Relaxed structures: Sn2Si3Ge5

One point defect at a time was put into Sn2Si3Ge5: Ge vacancy (site 2 of 3); Sn vacancy. The perfect cell has 30 atoms. Its lattice was held, and the atoms relaxed.

A neutral Ge vacancy (site 2 of 3) in Sn2Si3Ge5 (Cm), 30-atom cell, relaxed in r2SCAN:
29
Lattice="-4.0719 0 -5.7848 -8.1438 0 5.7848 2.036 10.1762 2.8924" pbc="T T T"
Ge -4.109 2.063 -4.456
Si -2.076 10.165 -2.864
Sn -6.158 2.084 -2.808
Si -2.068 6.113 -2.815
Sn -2.087 1.971 -2.747
Ge -1.672 8.154 -1.517
Ge -10.267 0.035 -1.338
Ge -6.146 4.245 -1.295
Ge -2.087 4.234 -1.266
Si -8.279 0.03 0.028
Si -8.235 4.101 0.007
Sn -3.955 8.063 0.018
Si -4.127 4.101 0.094
Si -0.046 4.193 0.113
Ge -4.094 2.009 1.29
Ge -8.265 2.067 1.272
Ge 0.003 9.798 1.505
Ge -8.235 5.897 1.58
Ge -4.136 5.977 1.649
Ge -0.025 6.199 1.573
Ge -4.132 10.123 1.649
Sn -6.193 2.107 2.871
Si -2.068 6.13 2.95
Si -2.041 10.128 2.893
Si -6.251 6.093 2.951
Ge -2.113 8.146 4.274
Ge -6.201 4.222 4.452
Sn -6.876 8.167 4.499
Sn -4.291 8.058 5.858

A neutral Ge vacancy (site 2 of 3) in Sn2Si3Ge5 (Cm), 30-atom cell, relaxed in PBEsol:
29
Lattice="-4.0672 0 -5.7711 -8.1342 0 5.771 2.0336 10.161 2.8855" pbc="T T T"
Ge -4.11 2.051 -4.459
Sn -6.159 2.069 -2.795
Si -2.075 6.125 -2.828
Sn -2.09 1.999 -2.736
Ge -1.718 8.154 -1.503
Ge -10.233 0.008 -1.308
Ge -6.127 4.256 -1.316
Ge -2.085 4.26 -1.269
Si -8.2 4.1 0.014
Sn -3.984 8.041 0.012
Si -4.126 4.103 0.091
Si -0.042 4.178 0.112
Ge -4.079 1.992 1.259
Ge -8.245 2.061 1.281
Ge 0.012 9.774 1.422
Ge 0.009 6.257 1.461
Ge -8.199 5.894 1.603
Ge -4.139 5.97 1.662
Ge -4.156 10.09 1.661
Si -2.03 10.104 2.84
Sn -6.162 2.086 2.877
Si -2.032 6.127 2.887
Si 1.975 10.144 2.893
Si -6.232 6.119 3.002
Si -6.24 10.137 2.991
Ge -2.11 8.13 4.228
Ge -6.178 4.207 4.453
Sn -6.957 8.135 4.661
Sn -4.267 8.033 5.83

A neutral Ge vacancy (site 2 of 3) in Sn2Si3Ge5 (Cm), 30-atom cell, relaxed in r2SCAN+rVV10:
29
Lattice="-4.0569 0 -5.7668 -8.1138 0 5.7668 2.0285 10.1498 2.8834" pbc="T T T"
Ge -4.094 2.061 -4.446
Si -2.073 10.138 -2.855
Sn -6.136 2.076 -2.795
Si -2.066 6.102 -2.811
Sn -2.079 1.965 -2.734
Ge -1.663 8.134 -1.506
Ge -10.227 0.032 -1.332
Ge -6.12 4.238 -1.295
Ge -2.08 4.226 -1.265
Si -8.248 0.019 0.037
Si -8.202 4.09 0.005
Sn -3.94 8.038 0.018
Si -4.112 4.09 0.095
Si -0.046 4.19 0.114
Ge -4.075 1.999 1.28
Ge -8.234 2.059 1.267
Ge -0.023 6.214 1.546
Ge 0.006 9.759 1.489
Ge -8.204 5.879 1.578
Ge -4.122 5.961 1.648
Ge -4.119 10.092 1.646
Sn -6.167 2.099 2.863
Si -6.227 6.084 2.947
Si -2.054 6.116 2.933
Si -2.03 10.097 2.879
Ge -2.106 8.124 4.26
Ge -6.178 4.211 4.437
Sn -6.868 8.145 4.511
Sn -4.277 8.034 5.839

A neutral Sn vacancy in Sn2Si3Ge5 (Cm), 30-atom cell, relaxed in r2SCAN:
29
Lattice="-4.0719 0 -5.7848 -8.1438 0 5.7848 2.036 10.1762 2.8924" pbc="T T T"
Ge -4.025 2.091 -4.504
Sn -6.083 2.092 -2.858
Sn -2.014 1.889 -2.778
Ge -1.457 8.166 -1.511
Ge -6.087 4.244 -1.333
Ge -2.01 4.207 -1.325
Sn -3.846 8.065 -0.06
Si -8.189 4.08 -0.046
Si -4.054 4.097 0.042
Si 0.02 4.271 0.079
Ge -8.215 2.007 1.196
Ge -4.037 2.019 1.257
Ge -8.193 5.915 1.499
Ge 0.037 9.7 1.547
Ge -4.05 5.989 1.576
Ge 0.031 6.31 1.585
Ge -4.051 10.117 1.575
Sn -6.153 2.137 2.821
Si -6.18 6.164 2.849
Si -6.185 10.13 2.816
Si -2.022 6.145 2.936
Si -2.004 10.124 2.889
Si -10.14 10.154 2.908
Si -10.122 6.14 2.953
Ge -6.605 8.159 4.185
Ge -2.074 8.151 4.269
Ge -6.165 0.029 4.362
Ge -6.151 4.287 4.382
Sn -4.346 8.064 5.737

A neutral Sn vacancy in Sn2Si3Ge5 (Cm), 30-atom cell, relaxed in r2SCAN+rVV10:
29
Lattice="-4.0569 0 -5.7668 -8.1138 0 5.7668 2.0285 10.1498 2.8834" pbc="T T T"
Ge -4.011 2.087 -4.491
Sn -2.006 1.876 -2.766
Sn -6.061 2.086 -2.845
Ge -1.435 8.145 -1.494
Ge -6.062 4.236 -1.33
Ge -2.004 4.195 -1.322
Sn -3.827 8.042 -0.06
Si -8.16 4.069 -0.05
Si -4.039 4.086 0.044
Si 0.021 4.269 0.08
Ge -8.188 2.001 1.189
Ge -4.019 2.01 1.251
Ge -8.164 5.898 1.492
Ge 0.04 9.652 1.533
Ge -4.035 5.974 1.574
Ge 0.033 6.321 1.57
Ge -4.037 10.087 1.572
Sn -6.131 2.132 2.809
Si -6.159 6.154 2.841
Si -6.165 10.098 2.809
Si -10.085 6.13 2.945
Si -2.011 6.133 2.925
Si -10.103 10.124 2.901
Si -1.992 10.094 2.877
Ge -6.599 8.138 4.183
Ge -6.143 0.029 4.346
Ge -2.068 8.13 4.26
Ge -6.13 4.277 4.365
Sn -4.338 8.042 5.719
